Relaxed structures: PtAgCu2

Biaxial strain was applied to PtAgCu2 in the (001) plane. Positive strain is tensile. Indices refer to the conventional cell of the ordered crystal (P2/m). The atoms and the rest of the lattice relaxed, so that the only stress is the imposed one.

PtAgCu2 (P2/m), -1% biaxial strain in the (001) plane, relaxed in PBEsol (GPAW):
{"group": "P2/m", "cell": {"a": 4.457, "b": 2.737, "c": 4.766, "beta": 109.85}, "sites": [["Ag", "1e", 0.5, 0.5, 0], ["Cu", "1a", 0, 0, 0], ["Cu", "1f", 0, 0.5, 0.5], ["Pt", "1g", 0.5, 0, 0.5]]}

PtAgCu2 (P2/m), +1% biaxial strain in the (001) plane, relaxed in PBEsol (GPAW):
{"group": "P2/m", "cell": {"a": 4.548, "b": 2.792, "c": 4.704, "beta": 110.4}, "sites": [["Ag", "1e", 0.5, 0.5, 0], ["Cu", "1a", 0, 0, 0], ["Cu", "1f", 0, 0.5, 0.5], ["Pt", "1g", 0.5, 0, 0.5]]}

PtAgCu2 (P2/m), +2% biaxial strain in the (001) plane, relaxed in PBEsol (GPAW):
{"group": "P2/m", "cell": {"a": 4.593, "b": 2.82, "c": 4.674, "beta": 110.67}, "sites": [["Ag", "1e", 0.5, 0.5, 0], ["Cu", "1a", 0, 0, 0], ["Cu", "1f", 0, 0.5, 0.5], ["Pt", "1g", 0.5, 0, 0.5]]}

PtAgCu2 (P2/m), +2% biaxial strain in the (001) plane, other dimensions held, relaxed in PBEsol (GPAW):
{"group": "P2/m", "cell": {"a": 4.593, "b": 2.82, "c": 4.746, "beta": 110.51}, "sites": [["Ag", "1e", 0.5, 0.5, 0], ["Cu", "1a", 0, 0, 0], ["Cu", "1f", 0, 0.5, 0.5], ["Pt", "1g", 0.5, 0, 0.5]]}
